ScInO3 (Cc)

ScInO3 was built from ScBiO3 (Cc) by replacing Bi by In.

We optimised the atoms and lattice with plane-wave PBEsol in VASP, keeping the symmetry. We then ran r2SCAN+rVV10 (VASP) on the result. For comparison we relaxed it with the machine-learned potential MACE-MPA-0.

Computing times, on virtual CPUs of a shared server
Method | k-points | One run
PBEsol (VASP) | 5×5×2 | 4.8 min on 2 CPUs
r2SCAN+rVV10 (VASP) | 5×5×2 | 6 min on 6 CPUs
MACE-MPA-0 | n/a | under 1 s on 1 CPU
One run is the wall time to compute the 20-atom cell from scratch, at fixed geometry with those k-points, plus any analysis of its bands, orbitals and charges, which differs between methods.

data_ScInO3
_symmetry_space_group_name_H-M 'Cc'
_symmetry_Int_Tables_number 9
_cell_length_a 9.506
_cell_length_b 5.443
_cell_length_c 9.723
_cell_angle_alpha 90
_cell_angle_beta 110.19
_cell_angle_gamma 90
loop_
_atom_site_label
_atom_site_fract_x
_atom_site_fract_y
_atom_site_fract_z
O1 0.3065 0.1542 0.0929
O2 0.1962 0.0007 0.3143
O3 0.4498 0.3188 0.4399
O4 0.0736 0.683 0.0616
O5 0.4089 0.6476 0.1969
O6 0.1611 0.4984 0.3402
Sc1 0.2543 0.218 0.5027
Sc2 0.0054 0.2179 0.7523
In1 0.1175 0.285 0.1426
In2 0.3653 0.7192 0.3946

Sc has 6 O at 2.06 to 2.23 Å; In has 6 O at 2.14 to 2.34 Å.

Property | PBEsol | MACE-MPA-0 | r2SCAN+rVV10
Band gap (eV) | 2.45 | n/a | 3.01
Formation energy (eV/atom) | −2.559 | −2.604 | n/a
Volume per atom (Å³) | 11.80 | 12.23 | n/a
Bulk modulus (GPa) | n/a | 151 | n/a
Harmonic-mean electron mass (m_e) | 0.386 | n/a | 0.395

In PBEsol the gap is direct; the valence edge is mainly O p; the conduction edge is mainly In s, O p and O s.

At 0 K, MACE-MPA-0 finds no imaginary vibration in a supercell of 80 atoms.